Tl4MnBiF9 (Pmc21)

The starting structure is that of Tl5TiF9 (Pmc21), with Ti replaced by Mn, and the Tl on one of its sites replaced by Bi.

VASP relaxed the atoms and the lattice in PBE+U, with PBE PAW potentials (F, Mn_pv, Tl_d, Bi), a 520 eV cutoff, Gaussian smearing of 0.05 eV, U = 3.9 eV on Mn d and 3×2×3 k-points along the computed cell's own vectors. r2SCAN was run once at that geometry, with no U, from the same starting spins. The spins are collinear and spin–orbit coupling is left out, so no moment has an orbital part. An atom's moment is the part within a sphere round it, so the atoms' moments needn't add up to the cell's. In a test, such moments on V to Ni lay typically 0.2 to 0.4 μB from measured ordered moments. In a test, a search of spin orders like the one below ended with antiparallel spins for three in four known antiferromagnets, and with parallel ones for seven in eight ferromagnets.

Computing times, on virtual CPUs of a shared server
Method | k-points | Work | Runs | Total CPU time
PBE+U (VASP) | 3×2×3 | 1 cell of 30 atoms, relaxed | 3 | 2.7 h
r2SCAN (VASP) | 3×2×3 | 1 cell of 30 atoms, fixed geometry | 1 | 1.8 h
A total includes any relaxation, mostly from another method's geometry, and further runs for band edges, spin states, other properties or references, whose cells and meshes can differ.

The PBE+U formation energy is against the pure elements, each relaxed by the same method but with no U on Mn. It includes the fitted corrections of Wang et al. (2021) that the Materials Project uses: −0.462 eV for each F and −1.668 eV for each Mn. In a test on known compounds, such values lay typically 0.05 eV per atom from measured enthalpies, and over 0.18 in one case of ten. It doesn't show whether the crystal is stable against other compounds.

The crystal is orthorhombic (Pmc21). Its 30-atom cell in JSON:
{"lattice_angstrom": [[7.3708, 0.0, 0.0], [0.0, 11.1729, 0.0], [0.0, 0.0, 7.0473]], "species": ["F", "F", "F", "F", "F", "F", "F", "F", "F", "F", "F", "F", "F", "F", "F", "F", "F", "F", "Mn", "Mn", "Tl", "Tl", "Tl", "Tl", "Tl", "Tl", "Tl", "Tl", "Bi", "Bi"], "fractional": [[0.0, 0.0879, 0.1597], [0.2503, 0.3196, 0.1411], [0.7497, 0.3196, 0.1411], [0.5, 0.0733, 0.1215], [0.5, 0.5505, 0.3556], [0.778, 0.8336, 0.341], [0.222, 0.8336, 0.341], [0.0, 0.5925, 0.3429], [0.5, 0.2486, 0.6178], [0.0, 0.9121, 0.6597], [0.7497, 0.6804, 0.6411], [0.2503, 0.6804, 0.6411], [0.5, 0.9267, 0.6215], [0.5, 0.4495, 0.8556], [0.222, 0.1664, 0.841], [0.778, 0.1664, 0.841], [0.0, 0.4075, 0.8429], [0.5, 0.7514, 0.1178], [0.0, 0.7519, 0.5027], [0.0, 0.2481, 0.0027], [0.762, 0.5753, 0.012], [0.238, 0.5753, 0.012], [0.2427, 0.0746, 0.4638], [0.7573, 0.0746, 0.4638], [0.238, 0.4247, 0.512], [0.762, 0.4247, 0.512], [0.2427, 0.9254, 0.9638], [0.7573, 0.9254, 0.9638], [0.5, 0.7508, 0.4429], [0.5, 0.2492, 0.9429]]}

Spin moments in μB, in the same order of atoms:
PBE+U: 0.02 0.02 0.02 0.00 0.00 0.02 0.02 0.02 0.00 0.02 0.02 0.02 0.00 0.00 0.02 0.02 0.02 0.00 4.67 4.67 0.00 0.00 0.00 0.00 0.00 0.00 0.00 0.00 0.01 0.01
r2SCAN: 0.03 0.02 0.02 0.00 0.00 0.02 0.02 0.03 0.00 0.03 0.02 0.02 0.00 0.00 0.02 0.02 0.03 0.00 4.61 4.61 0.00 0.00 0.00 0.00 0.00 0.00 0.00 0.00 0.01 0.01

Net spin moment of the 30-atom cell: PBE+U gives 10.00 μB, r2SCAN gives 10.00 μB
Formation energy: PBE+U gives −2.403 eV/atom
Volume: PBE+U gives 19.35 Å³ per atom

In PBE+U the state given has parallel spins, and a gap at the computed k-points. Its spins started with sizes of 5 μB on Mn. The crystal was first relaxed from a start with parallel spins, and one other pattern of signs was then tried at that geometry. The first state is the one given. The other had antiparallel spins that cancel, and lay within 1 meV per atom of Mn of it, above or below. So small a difference leaves the true order open. The relaxation kept the symmetry of the atoms and their starting spins. Any distortions of under 0.02 Å were then averaged out.